Relaxed structures: NiCuAl2

In NiCuAl2, every Ni atom was replaced by Co, Rh or Pt. Each began in the structure of NiCuAl2, and the atoms and the lattice relaxed within its symmetry.

CoCuAl2 (P4mm), spin-polarized, unstable to distortion according to a learned potential, relaxed in PBE (VASP):
{"group": "P4mm", "cell": {"a": 3.163, "c": 5.219}, "sites": [["Al", "1a", 0, 0, 0.4652], ["Al", "1b", 0.5, 0.5, 0.7745], ["Co", "1b", 0.5, 0.5, 0.2699], ["Cu", "1a", 0, 0, 0.9905]]}

PtCuAl2 (P4mm), held on the lattice of NiCuAl2, relaxed in PBE (VASP):
{"group": "P4mm", "cell": {"a": 3.184, "c": 5.202}, "sites": [["Al", "1a", 0, 0, 0.4817], ["Al", "1b", 0.5, 0.5, 0.7763], ["Cu", "1a", 0, 0, 0.9721], ["Pt", "1b", 0.5, 0.5, 0.2698]]}
